Relaxed structures: Mo2N

In Mo2N, every Mo atom was replaced by Ti, Ta or W. Each began in the structure of Mo2N, and the atoms and the lattice relaxed within its symmetry.

Ti2N (I41/amd), relaxed in LDA (VASP):
{"group": "I4_1/amd", "origin": 2, "cell": {"a": 4.077, "c": 8.708}, "sites": [["N", "4b", 0, 0.25, 0.375], ["Ti", "8e", 0, 0.25, 0.1434]]}

Ta2N (I41/amd), relaxed in LDA (VASP):
{"group": "I4_1/amd", "origin": 2, "cell": {"a": 4.354, "c": 8.093}, "sites": [["N", "4b", 0, 0.25, 0.375], ["Ta", "8e", 0, 0.25, 0.1112]]}

W2N (I41/amd), relaxed in LDA (VASP):
{"group": "I4_1/amd", "origin": 2, "cell": {"a": 4.236, "c": 7.89}, "sites": [["N", "4b", 0, 0.25, 0.375], ["W", "8e", 0, 0.25, 0.1099]]}

Ti2N (I41/amd), held on the lattice of Mo2N, relaxed in LDA (VASP):
{"group": "I4_1/amd", "origin": 2, "cell": {"a": 4.197, "c": 7.922}, "sites": [["N", "4b", 0, 0.25, 0.375], ["Ti", "8e", 0, 0.25, 0.1303]]}
